Relaxed structures: NbNiSn

One point defect at a time was put into NbNiSn: Ni vacancy; Nb vacancy; Nb interstitial. The perfect cell has 24 atoms. Its lattice was held, and the atoms relaxed.

NbNiSn (F-43m), relaxed in LDA (VASP):
{"group": "F-43m", "cell": {"a": 5.906}, "sites": [["Nb", "4a", 0, 0, 0], ["Ni", "4d", 0.25, 0.25, 0.75], ["Sn", "4b", 0, 0, 0.5]]}

A neutral Ni vacancy in NbNiSn (F-43m), 24-atom cell, relaxed in r2SCAN (our DFT code):
{"group": "F-43m", "cell": {"a": 11.947}, "sites": [["Nb", "16e", 0.1281, 0.1281, 0.1281], ["Nb", "16e", 0.1466, 0.1466, 0.6466], ["Ni", "4c", 0.25, 0.25, 0.25], ["Ni", "24f", 0, 0, 0.2487], ["Sn", "16e", 0.1181, 0.1181, 0.3819], ["Sn", "16e", 0.1193, 0.1193, 0.8807]]}

A neutral Ni vacancy in NbNiSn (F-43m), 24-atom cell, relaxed in PBEsol (our DFT code):
{"group": "F-43m", "cell": {"a": 11.873}, "sites": [["Nb", "16e", 0.1275, 0.1275, 0.1275], ["Nb", "16e", 0.1444, 0.1444, 0.6444], ["Ni", "4c", 0.25, 0.25, 0.25], ["Ni", "24f", 0, 0, 0.2492], ["Sn", "16e", 0.1186, 0.1186, 0.3814], ["Sn", "16e", 0.1204, 0.1204, 0.8796]]}

A neutral Nb vacancy in NbNiSn (F-43m), 24-atom cell, relaxed in r2SCAN (our DFT code):
{"group": "F-43m", "cell": {"a": 11.947}, "sites": [["Nb", "4b", 0, 0, 0.5], ["Nb", "24g", 0.0007, 0.25, 0.25], ["Ni", "16e", 0.1242, 0.1242, 0.6242], ["Ni", "16e", 0.1309, 0.1309, 0.1309], ["Sn", "4c", 0.25, 0.25, 0.25], ["Sn", "4d", 0.25, 0.25, 0.75], ["Sn", "24f", 0, 0, 0.2398]]}

A neutral Nb vacancy in NbNiSn (F-43m), 24-atom cell, relaxed in PBEsol (our DFT code):
{"group": "F-43m", "cell": {"a": 11.873}, "sites": [["Nb", "4b", 0, 0, 0.5], ["Nb", "24g", 0.0004, 0.25, 0.25], ["Ni", "16e", 0.1241, 0.1241, 0.6241], ["Ni", "16e", 0.1306, 0.1306, 0.1306], ["Sn", "4c", 0.25, 0.25, 0.25], ["Sn", "4d", 0.25, 0.25, 0.75], ["Sn", "24f", 0, 0, 0.2397]]}

A neutral Nb interstitial in NbNiSn (F-43m), 24-atom cell, relaxed in r2SCAN (our DFT code):
{"group": "F-43m", "cell": {"a": 11.947}, "sites": [["Nb", "4a", 0, 0, 0], ["Nb", "16e", 0.1215, 0.1215, 0.6215], ["Nb", "16e", 0.1307, 0.1307, 0.1307], ["Ni", "4c", 0.25, 0.25, 0.25], ["Ni", "4d", 0.25, 0.25, 0.75], ["Ni", "24f", 0, 0, 0.2462], ["Sn", "16e", 0.1233, 0.1233, 0.3767], ["Sn", "16e", 0.1313, 0.1313, 0.8687]]}

A neutral Nb interstitial in NbNiSn (F-43m), 24-atom cell, relaxed in PBEsol (our DFT code):
{"group": "F-43m", "cell": {"a": 11.873}, "sites": [["Nb", "4a", 0, 0, 0], ["Nb", "16e", 0.1215, 0.1215, 0.6215], ["Nb", "16e", 0.1307, 0.1307, 0.1307], ["Ni", "4c", 0.25, 0.25, 0.25], ["Ni", "4d", 0.25, 0.25, 0.75], ["Ni", "24f", 0, 0, 0.2457], ["Sn", "16e", 0.1233, 0.1233, 0.3767], ["Sn", "16e", 0.1315, 0.1315, 0.8685]]}

A neutral Nb interstitial in NbNiSn (F-43m), 24-atom cell, relaxed in LDA (VASP):
{"group": "F-43m", "cell": {"a": 11.812}, "sites": [["Nb", "4a", 0, 0, 0], ["Nb", "16e", 0.1213, 0.1213, 0.6213], ["Nb", "16e", 0.1309, 0.1309, 0.1309], ["Ni", "4c", 0.25, 0.25, 0.25], ["Ni", "4d", 0.25, 0.25, 0.75], ["Ni", "24f", 0, 0, 0.2456], ["Sn", "16e", 0.1233, 0.1233, 0.3767], ["Sn", "16e", 0.1317, 0.1317, 0.8683]]}
